Relaxed structures: La4O

In La4O, every La atom was replaced by Sc, Y or Lu. Each began in the structure of La4O, and the atoms and the lattice relaxed within its symmetry.

La4O (Pm-3m), relaxed in vdW-DF3-opt2 (Quantum ESPRESSO):
{"group": "Pm-3m", "cell": {"a": 5.164}, "sites": [["La", "1a", 0, 0, 0], ["La", "3c", 0, 0.5, 0.5], ["O", "1b", 0.5, 0.5, 0.5]]}

La4O (Pm-3m), relaxed in HSE06 (our DFT code):
{"group": "Pm-3m", "cell": {"a": 5.208}, "sites": [["La", "1a", 0, 0, 0], ["La", "3c", 0, 0.5, 0.5], ["O", "1b", 0.5, 0.5, 0.5]]}

Y4O (Pm-3m), relaxed in vdW-DF3-opt2 (Quantum ESPRESSO):
{"group": "Pm-3m", "cell": {"a": 4.902}, "sites": [["O", "1b", 0.5, 0.5, 0.5], ["Y", "1a", 0, 0, 0], ["Y", "3c", 0, 0.5, 0.5]]}

Lu4O (Pm-3m), relaxed in r2SCAN (our DFT code):
{"group": "Pm-3m", "cell": {"a": 4.79}, "sites": [["Lu", "1a", 0, 0, 0], ["Lu", "3c", 0, 0.5, 0.5], ["O", "1b", 0.5, 0.5, 0.5]]}

Lu4O (Pm-3m), relaxed in HSE06 (our DFT code):
{"group": "Pm-3m", "cell": {"a": 4.847}, "sites": [["Lu", "1a", 0, 0, 0], ["Lu", "3c", 0, 0.5, 0.5], ["O", "1b", 0.5, 0.5, 0.5]]}

Y4O (Pm-3m), held on the lattice of La4O, relaxed in PBEsol (our DFT code):
{"group": "Pm-3m", "cell": {"a": 5.1}, "sites": [["O", "1b", 0.5, 0.5, 0.5], ["Y", "1a", 0, 0, 0], ["Y", "3c", 0, 0.5, 0.5]]}

Y4O (Pm-3m), held on the lattice of La4O, relaxed in HSE06 (our DFT code):
{"group": "Pm-3m", "cell": {"a": 5.208}, "sites": [["O", "1b", 0.5, 0.5, 0.5], ["Y", "1a", 0, 0, 0], ["Y", "3c", 0, 0.5, 0.5]]}
